Relaxed structures: Sn3Pb3Si2

Hydrostatic pressure was applied to Sn3Pb3Si2. The atoms and the lattice relaxed at each pressure.

Sn3Pb3Si2 (Pmm2), at 0.5 GPa, relaxed in PBEsol (Quantum ESPRESSO):
{"group": "Pmm2", "cell": {"a": 4.392, "b": 4.488, "c": 13.164}, "sites": [["Pb", "1a", 0, 0, 0.5076], ["Pb", "1b", 0, 0.5, 0.366], ["Pb", "1c", 0.5, 0, 0.6576], ["Si", "1a", 0, 0, 0.9893], ["Si", "1d", 0.5, 0.5, 0.7714], ["Sn", "1b", 0, 0.5, 0.8819], ["Sn", "1c", 0.5, 0, 0.0991], ["Sn", "1d", 0.5, 0.5, 0.2271]]}

Sn3Pb3Si2 (Pmm2), at 1 GPa, relaxed in PBEsol (Quantum ESPRESSO):
{"group": "Pmm2", "cell": {"a": 4.376, "b": 4.473, "c": 13.111}, "sites": [["Pb", "1a", 0, 0, 0.5078], ["Pb", "1b", 0, 0.5, 0.3662], ["Pb", "1c", 0.5, 0, 0.6576], ["Si", "1a", 0, 0, 0.9892], ["Si", "1d", 0.5, 0.5, 0.7712], ["Sn", "1b", 0, 0.5, 0.8818], ["Sn", "1c", 0.5, 0, 0.0991], ["Sn", "1d", 0.5, 0.5, 0.2272]]}

Sn3Pb3Si2 (Pmm2), at 2 GPa, relaxed in PBEsol (Quantum ESPRESSO):
{"group": "Pmm2", "cell": {"a": 4.346, "b": 4.446, "c": 13.015}, "sites": [["Pb", "1a", 0, 0, 0.5079], ["Pb", "1b", 0, 0.5, 0.3666], ["Pb", "1c", 0.5, 0, 0.6575], ["Si", "1a", 0, 0, 0.989], ["Si", "1d", 0.5, 0.5, 0.7708], ["Sn", "1b", 0, 0.5, 0.8816], ["Sn", "1c", 0.5, 0, 0.0992], ["Sn", "1d", 0.5, 0.5, 0.2274]]}
